La7In (Fm-3m)

The starting structure is a calculated one from the Alexandria database (agm003261612).

How was it computed?
We optimised the atoms and lattice with plane-wave PBEsol in our DFT code, keeping the symmetry. For comparison we relaxed it with the hybrid HSE06 (our DFT code), the machine-learned potential PET-MAD-S 1.6 and r2SCAN (our DFT code).

Computing times, on virtual CPUs of a shared AMD EPYC server
Method | k-points | One run
PBEsol (our DFT code) | 6×6×6 | 19 s on 1 CPU
r2SCAN (our DFT code) | 6×6×6 | 24 s on 1 CPU
MS0 (VASP) | 6×6×6 | not given
HISS (our DFT code) | 5×5×5 | 31 s on 6 CPUs
HSE06 (our DFT code) | 5×5×5 | 40 s on 4 CPUs
PET-MAD-S 1.6 | n/a | under 1 s on 1 CPU
One run is the wall time to compute the 8-atom cell from scratch, at fixed geometry with those k-points, plus any analysis of its bands, orbitals and charges, which differs between methods.

HSE06 tends to make a metal's bands too wide and its moments too large, so a GGA is often nearer to measurement. The density of states is a broadened average over interpolated bands, and can be 20% or more from the value at the Fermi level itself.

Where are the atoms?
The crystal is cubic (Fm-3m). Its primitive cell in POSCAR format:
La7In
1.0
3.5498 5.0201 -3.5498
3.5498 5.0201 3.5498
7.0996 0 0
In La
1 7
Direct
0.5 0.5 0.5
0 0 0
0.5 0 0
0.5 0 0.5
0 0.5 0.5
0 0.5 0
0.5 0.5 0
0 0 0.5

What is known of its stability?
At 0 K, PBEsol finds no imaginary vibration at the zone centre, though r2SCAN finds a vibration that is very soft or unstable.

What does the calculation predict?
Property | Method and value
Formation energy (eV/atom) | PBEsol gives −0.146, HSE06 gives −0.121, PET-MAD-S 1.6 gives −0.153, r2SCAN gives −0.154
Volume per atom (Å³) | PBEsol gives 31.63, HSE06 gives 35.23, PET-MAD-S 1.6 gives 34.01, r2SCAN gives 34.13
Bulk modulus (GPa) | PBEsol gives 35, HSE06 gives 28, r2SCAN gives 29
Density of states at E_F (states/eV per atom) | PBEsol gives 1.27, HSE06 gives 1.12, r2SCAN gives 1.34
Shear modulus (GPa) | PBEsol gives 21, HSE06 gives 13, r2SCAN gives 15
Debye temperature from elasticity (K) | PBEsol gives 178, HSE06 gives 142, r2SCAN gives 154
Highest phonon at Γ (cm⁻¹) | PBEsol gives 102, HSE06 gives 91, PET-MAD-S 1.6 gives 88, r2SCAN gives 90

It has no band gap in PBEsol, and the states at the Fermi level are mainly La d. It has none in HISS or HSE06 either.